Relaxed structures: Sn2Si6C7Ge

In Sn2Si6C7Ge, every Sn atom was replaced by Hf, Ta or Pb. Each began in the structure of Sn2Si6C7Ge, and the atoms and the lattice relaxed within its symmetry.

Sn2Si6C7Ge (R3m), relaxed in PBEsol (VASP):
{"group": "R3m", "cell": {"a": 3.265, "c": 66.137}, "sites": [["C", "3a", 0, 0, 0.0269], ["C", "3a", 0, 0, 0.1564], ["C", "3a", 0, 0, 0.2854], ["C", "3a", 0, 0, 0.4522], ["C", "3a", 0, 0, 0.5267], ["C", "3a", 0, 0, 0.6559], ["C", "3a", 0, 0, 0.9055], ["Ge", "3a", 0, 0, 0.7378], ["Si", "3a", 0, 0, 0.1278], ["Si", "3a", 0, 0, 0.4237], ["Si", "3a", 0, 0, 0.4988], ["Si", "3a", 0, 0, 0.6271], ["Si", "3a", 0, 0, 0.7018], ["Si", "3a", 0, 0, 0.9978], ["Sn", "3a", 0, 0, 0.2521], ["Sn", "3a", 0, 0, 0.8732]]}

Hf2Si6C7Ge (R3m), unstable to distortion according to a learned potential, relaxed in PBEsol (VASP):
{"group": "R3m", "cell": {"a": 3.233, "c": 66.928}, "sites": [["C", "3a", 0, 0, 0.0942], ["C", "3a", 0, 0, 0.3435], ["C", "3a", 0, 0, 0.474], ["C", "3a", 0, 0, 0.5483], ["C", "3a", 0, 0, 0.7138], ["C", "3a", 0, 0, 0.8444], ["C", "3a", 0, 0, 0.9729], ["Ge", "3a", 0, 0, 0.2625], ["Hf", "3a", 0, 0, 0.1263], ["Hf", "3a", 0, 0, 0.7476], ["Si", "3a", 0, 0, 0.0021], ["Si", "3a", 0, 0, 0.2984], ["Si", "3a", 0, 0, 0.3728], ["Si", "3a", 0, 0, 0.5015], ["Si", "3a", 0, 0, 0.5763], ["Si", "3a", 0, 0, 0.8724]]}

Ta2Si6C7Ge (R3m), relaxed in PBEsol (VASP):
{"group": "R3m", "cell": {"a": 3.175, "c": 66.976}, "sites": [["C", "3a", 0, 0, 0.0942], ["C", "3a", 0, 0, 0.345], ["C", "3a", 0, 0, 0.4725], ["C", "3a", 0, 0, 0.5469], ["C", "3a", 0, 0, 0.7154], ["C", "3a", 0, 0, 0.843], ["C", "3a", 0, 0, 0.9742], ["Ge", "3a", 0, 0, 0.2633], ["Si", "3a", 0, 0, 0.0035], ["Si", "3a", 0, 0, 0.2997], ["Si", "3a", 0, 0, 0.3744], ["Si", "3a", 0, 0, 0.5002], ["Si", "3a", 0, 0, 0.5749], ["Si", "3a", 0, 0, 0.871], ["Ta", "3a", 0, 0, 0.1249], ["Ta", "3a", 0, 0, 0.7479]]}

Pb2Si6C7Ge (R3m), relaxed in PBEsol (VASP):
{"group": "R3m", "cell": {"a": 3.3, "c": 67.106}, "sites": [["C", "3a", 0, 0, 0.0947], ["C", "3a", 0, 0, 0.3426], ["C", "3a", 0, 0, 0.4757], ["C", "3a", 0, 0, 0.5489], ["C", "3a", 0, 0, 0.7122], ["C", "3a", 0, 0, 0.8453], ["C", "3a", 0, 0, 0.9723], ["Ge", "3a", 0, 0, 0.2621], ["Pb", "3a", 0, 0, 0.1276], ["Pb", "3a", 0, 0, 0.7466], ["Si", "3a", 0, 0, 0.0009], ["Si", "3a", 0, 0, 0.2977], ["Si", "3a", 0, 0, 0.3709], ["Si", "3a", 0, 0, 0.503], ["Si", "3a", 0, 0, 0.5769], ["Si", "3a", 0, 0, 0.8734]]}

Pb2Si6C7Ge (R3m), held on the lattice of Sn2Si6C7Ge, relaxed in r2SCAN (VASP):
{"group": "R3m", "cell": {"a": 3.272, "c": 66.156}, "sites": [["C", "3a", 0, 0, 0.0948], ["C", "3a", 0, 0, 0.3423], ["C", "3a", 0, 0, 0.476], ["C", "3a", 0, 0, 0.5493], ["C", "3a", 0, 0, 0.7119], ["C", "3a", 0, 0, 0.8456], ["C", "3a", 0, 0, 0.9719], ["Ge", "3a", 0, 0, 0.262], ["Pb", "3a", 0, 0, 0.1277], ["Pb", "3a", 0, 0, 0.7464], ["Si", "3a", 0, 0, 0.0006], ["Si", "3a", 0, 0, 0.2972], ["Si", "3a", 0, 0, 0.3707], ["Si", "3a", 0, 0, 0.5033], ["Si", "3a", 0, 0, 0.5773], ["Si", "3a", 0, 0, 0.8738]]}

Pb2Si6C7Ge (R3m), held on the lattice of Sn2Si6C7Ge, relaxed in PBEsol (VASP):
{"group": "R3m", "cell": {"a": 3.265, "c": 66.136}, "sites": [["C", "3a", 0, 0, 0.0278], ["C", "3a", 0, 0, 0.1547], ["C", "3a", 0, 0, 0.2879], ["C", "3a", 0, 0, 0.4511], ["C", "3a", 0, 0, 0.5243], ["C", "3a", 0, 0, 0.6575], ["C", "3a", 0, 0, 0.9053], ["Ge", "3a", 0, 0, 0.7376], ["Pb", "3a", 0, 0, 0.2537], ["Pb", "3a", 0, 0, 0.8725], ["Si", "3a", 0, 0, 0.1264], ["Si", "3a", 0, 0, 0.423], ["Si", "3a", 0, 0, 0.4968], ["Si", "3a", 0, 0, 0.6291], ["Si", "3a", 0, 0, 0.7022], ["Si", "3a", 0, 0, 0.999]]}
